Fe2Co5Ni (P4/mmm)

The starting structure is that of FeCo3 (P4/mmm), with 1/6 of the Co replaced by Ni in one ordered arrangement.

VASP relaxed the cell in PBEsol, with PBE PAW potentials (Fe, Co, Ni), a 450 eV cutoff, Gaussian smearing of 0.1 eV. A copy was also relaxed with the machine-learned potential PET-OMat-S and MS2 (GPAW).

Computing times, on virtual CPUs of a shared server
Method | k-points | One run
PBEsol (VASP) | 14×14×3 | not given
MS2 (GPAW) | 14×14×3 | 12 min on 8 CPUs
PET-OMat-S | n/a | under 1 s on 1 CPU
One run is the wall time to compute the 8-atom cell from scratch, at fixed geometry with those k-points, plus any analysis of its bands, orbitals and charges, which differs between methods.

The density of states is a broadened average over interpolated bands, and can be 20% or more from the value at the Fermi level itself. Bulk Fe2Co5Ni was computed with parallel spins. At its relaxed geometry under PBEsol, one antiparallel start ends about 105 meV per magnetic atom higher, and no other order was tried. The k-mesh alone can make changes of about 3% in the density of states, so its trend here is hardly resolved.

The crystal is tetragonal (P4/mmm). Its primitive cell in POSCAR format:
Fe2Co5Ni
1.0
0 1.7285 -1.7285
0 1.7285 1.7285
14.1361 0 0
Fe Co Ni
2 5 1
Direct
0 0 0.751
0 0 0.249
0.5 0.5 0.1218
0 0 0
0.5 0.5 0.8782
0.5 0.5 0.6232
0.5 0.5 0.3768
0 0 0.5

Property | PBEsol | PET-OMat-S | MS2
Formation energy (eV/atom) | 0.033 | 0.023 | n/a
Spin moment per atom (μB) | 1.67 | n/a | 1.84
Volume per atom (Å³) | 10.56 | 11.07 | 11.03
Bulk modulus (GPa) | n/a | 165 | n/a
Density of states at E_F (states/eV per atom) | 1.11 | n/a | 0.77

It has no band gap in PBEsol, and the states at the Fermi level are mainly Co d and Fe d.

At 0 K, PET-OMat-S finds no imaginary vibration at the zone centre. In PBEsol it is unstable against its elements.